Hf2ZrTiTe8 (C2/m)

The starting structure is that of ZrTe2 (P-3m1), with 1/2 of the Zr replaced by Hf and 1/4 of the Zr replaced by Ti in one ordered arrangement.

Our DFT code relaxed the cell in r2SCAN+D3(BJ), with our DFT code's soft PAW datasets, plane waves to 500 eV, Gaussian smearing of 0.1 eV. That geometry also served for the hybrid HSE06+D3(BJ) (our DFT code) and the hybrid HSE03 (our DFT code). A copy was also relaxed with rVV10 (our DFT code).

Computing times, on virtual CPUs of a shared AMD EPYC server
Method | k-points | One run
r2SCAN+D3(BJ) (our DFT code) | 8×8×8 | 2.5 min on 4 CPUs
r2SCAN+D3(BJ) (VASP) | 8×8×8 | not given
rVV10 (our DFT code) | 8×8×8 | 1.7 min on 4 CPUs
r2SCAN+rVV10 (our DFT code) | 8×8×8 | 88 s on 4 CPUs
HSE06+D3(BJ) (our DFT code) | 8×8×8 | 2.4 min on 16 CPUs
HSE03 (our DFT code) | 8×8×8 | 2 min on 16 CPUs
One run is the wall time to compute the 12-atom cell from scratch, at fixed geometry with those k-points, plus any analysis of its bands, orbitals and charges, which differs between methods.

HSE06+D3(BJ) tends to make a metal's bands too wide and its moments too large, so a GGA is often nearer to measurement. HSE03 tends to make a metal's bands too wide and its moments too large, so a GGA is often nearer to measurement. HSE03 is the screened hybrid HSE with about the range that was first printed for it, which is shorter than HSE06's. The density of states is a broadened average over interpolated bands, and can be 20% or more from the value at the Fermi level itself.

The crystal is monoclinic (C2/m). Its primitive cell in POSCAR format:
Hf2ZrTiTe8
1.0
0 -3.9223 0
-7.5469 1.9612 0.046
-1.476 1.9612 -12.1164
Ti Zr Te Hf
1 1 8 2
Direct
0.5 0 0
0.5 0.5 0.5
0.8679 0.2162 0.5196
0.1321 0.7838 0.4804
0.3713 0.9685 0.7742
0.6312 0.5272 0.7352
0.8744 0.7335 0.0154
0.1256 0.2665 0.9846
0.3688 0.4728 0.2648
0.6287 0.0315 0.2258
0 0.7529 0.2472
0 0.2471 0.7528

Formation energy (eV/atom): r2SCAN+D3(BJ) gives −0.956, rVV10 gives −0.745
Volume per atom (Å³): r2SCAN+D3(BJ) gives 29.91, rVV10 gives 30.54
Density of states within 0.4 eV of E_F (states/eV per atom): r2SCAN+D3(BJ) gives 0.32, HSE06+D3(BJ) gives 0.21, rVV10 gives 0.41, HSE03 gives 0.24

It has no band gap in r2SCAN+D3(BJ), and the states at the Fermi level are mainly Te p and Ti d. It has none in HSE06+D3(BJ) or HSE03 either.